Relaxed structures: VWTi2C4

In VWTi2C4, every Ti atom was replaced by Zr, Hf or Ta. Each began in the structure of VWTi2C4, and the atoms and the lattice relaxed within its symmetry.

VWTi2C4 (R-3m), relaxed in PBEsol (VASP):
{"group": "R-3m", "cell": {"a": 3.006, "c": 29.657}, "sites": [["C", "6c", 0, 0, 0.1273], ["C", "6c", 0, 0, 0.3762], ["Ti", "6c", 0, 0, 0.2476], ["V", "3b", 0, 0, 0.5], ["W", "3a", 0, 0, 0]]}

VWTi2C4 (R-3m), relaxed in OFR2 (VASP):
{"group": "R-3m", "cell": {"a": 3.021, "c": 29.831}, "sites": [["C", "6c", 0, 0, 0.1272], ["C", "6c", 0, 0, 0.3762], ["Ti", "6c", 0, 0, 0.2477], ["V", "3b", 0, 0, 0.5], ["W", "3a", 0, 0, 0]]}

VWZr2C4 (R-3m), relaxed in PBEsol (VASP):
{"group": "R-3m", "cell": {"a": 3.14, "c": 30.867}, "sites": [["C", "6c", 0, 0, 0.1301], ["C", "6c", 0, 0, 0.3726], ["V", "3b", 0, 0, 0.5], ["W", "3a", 0, 0, 0], ["Zr", "6c", 0, 0, 0.2478]]}

VWHf2C4 (R-3m), relaxed in PBEsol (VASP):
{"group": "R-3m", "cell": {"a": 3.118, "c": 30.671}, "sites": [["C", "6c", 0, 0, 0.1293], ["C", "6c", 0, 0, 0.3735], ["Hf", "6c", 0, 0, 0.2477], ["V", "3b", 0, 0, 0.5], ["W", "3a", 0, 0, 0]]}

VWTa2C4 (R-3m), unstable to distortion according to a learned potential, relaxed in PBEsol (VASP):
{"group": "R-3m", "cell": {"a": 3.085, "c": 29.903}, "sites": [["C", "6c", 0, 0, 0.128], ["C", "6c", 0, 0, 0.3754], ["Ta", "6c", 0, 0, 0.2474], ["V", "3b", 0, 0, 0.5], ["W", "3a", 0, 0, 0]]}

VWTa2C4 (R-3m), unstable to distortion according to a learned potential, relaxed in OFR2 (VASP):
{"group": "R-3m", "cell": {"a": 3.098, "c": 30.042}, "sites": [["C", "6c", 0, 0, 0.1278], ["C", "6c", 0, 0, 0.3755], ["Ta", "6c", 0, 0, 0.2474], ["V", "3b", 0, 0, 0.5], ["W", "3a", 0, 0, 0]]}

VWZr2C4 (R-3m), held on the lattice of VWTi2C4, relaxed in r2SCAN (VASP):
{"group": "R-3m", "cell": {"a": 3.027, "c": 29.885}, "sites": [["C", "6c", 0, 0, 0.1305], ["C", "6c", 0, 0, 0.3731], ["V", "3b", 0, 0, 0.5], ["W", "3a", 0, 0, 0], ["Zr", "6c", 0, 0, 0.2475]]}

VWZr2C4 (R-3m), held on the lattice of VWTi2C4, relaxed in PBEsol (VASP):
{"group": "R-3m", "cell": {"a": 3.006, "c": 29.657}, "sites": [["C", "6c", 0, 0, 0.1308], ["C", "6c", 0, 0, 0.3733], ["V", "3b", 0, 0, 0.5], ["W", "3a", 0, 0, 0], ["Zr", "6c", 0, 0, 0.2474]]}
